Relaxed structures: TiOs

In TiOs, every Os atom was replaced by Fe, Co or Ni. Each began in the structure of TiOs, and the atoms and the lattice relaxed within its symmetry.

TiCo (Pm-3m), held on the lattice of TiOs, spin-polarized, relaxed in PBEsol (VASP):
{"group": "Pm-3m", "cell": {"a": 3.061}, "sites": [["Co", "1a", 0, 0, 0], ["Ti", "1b", 0.5, 0.5, 0.5]]}
